Trigonal GdAlH6 from first principles

This crystal was built from PrAlH6 (R-3m) by replacing Pr by Gd.

PBEsol: plane-wave DFT (VASP), gave the structure
HSE06: hybrid DFT (VASP), at the PBEsol geometry
PET-OMat-S: machine-learned potential, relaxed for itself

Computing times, on virtual CPUs of a shared Intel Xeon server
Method | k-points | One run
PBEsol (VASP) | 9×9×9 | 2 min on 2 CPUs
r2SCAN (VASP) | 9×9×9 | 2.3 min on 4 CPUs
TASK (VASP) | 9×9×9 | 23 min on 1 CPU
HSE06 (VASP) | 8×8×8 | 13 min on 16 CPUs
sX-LDA (VASP) | 5×5×5 | 25 min on 16 CPUs
HSE06+BSE (VASP) | 9×9×9 | 2.2 h on 16 CPUs
PET-OMat-S | n/a | under 1 s on 1 CPU
One run is the wall time to compute the 8-atom cell from scratch, at fixed geometry with those k-points, plus any analysis of its bands, orbitals and charges, which differs between methods. HSE06 (VASP) takes its exact exchange from every second k-point along each axis. The time of a method with +BSE in its name includes its semilocal bands and screening, but not the run whose gap it borrows.

PBEsol: Without U the 4f levels lie too near the Fermi level. HSE06: An open 4f shell can settle in one of several states. Bulk GdAlH6 was computed with parallel spins. At its relaxed geometry under PBEsol, the lower of two antiparallel starts ends within 15 meV per magnetic atom, so the true order is left open.

The crystal is trigonal (R-3m). Its primitive cell in POSCAR format:
GdAlH6
1.0
3.1062 1.7934 1.9988
-3.1062 1.7934 1.9988
0 -3.5868 1.9988
H Al Gd
6 1 1
Direct
0.8084 0.441 0.8084
0.1916 0.559 0.1916
0.8084 0.8084 0.441
0.1916 0.1916 0.559
0.441 0.8084 0.8084
0.559 0.1916 0.1916
0.5 0.5 0.5
0 0 0

Al has 6 H at 1.73 Å.

At 0 K, r2SCAN in the program VASP finds it unstable, with imaginary vibration at the zone centre (down to 171i cm⁻¹).

Property | Method and value
Band gap (eV) | PBEsol gives 1.44, HSE06 gives 2.75
Formation energy (eV/atom) | PBEsol gives −0.346, PET-OMat-S gives −0.320
Spin moment per atom (μB) | PBEsol gives 0.88, HSE06 gives 0.88
Volume per atom (Å³) | PBEsol gives 8.35, PET-OMat-S gives 8.74
Bulk modulus (GPa) | PET-OMat-S gives 67
Harmonic-mean hole mass (m_e) | PBEsol gives 0.32

In PBEsol the valence edge is mainly H s; the conduction edge is mainly Gd f.